Relaxed structures: TiSi

Films of TiSi with (010) faces were cut to different thicknesses. Each has the bulk's composition, and bare surfaces. The in-plane lattice was held at the bulk's, and all atoms relaxed.

The (010) surface of TiSi (Cmmm), 16.5 Å film, relaxed in PBEsol (GPAW):
16
Lattice="3.6185 0 0 0 3.7874 0 0 0 27.4458" pbc="T T F"
Ti 1.809 0 6.466
Si 0 1.894 6.576
Ti 0 0 8.525
Si 1.809 1.894 8.514
Ti 1.809 0 10.6
Si 0 1.894 10.624
Ti 0 0 12.683
Si 1.809 1.894 12.671
Ti 1.809 0 14.763
Si 0 1.894 14.775
Ti 0 0 16.846
Si 1.809 1.894 16.822
Ti 1.809 0 18.921
Si 0 1.894 18.932
Si 1.809 1.894 20.87
Ti 0 0 20.98
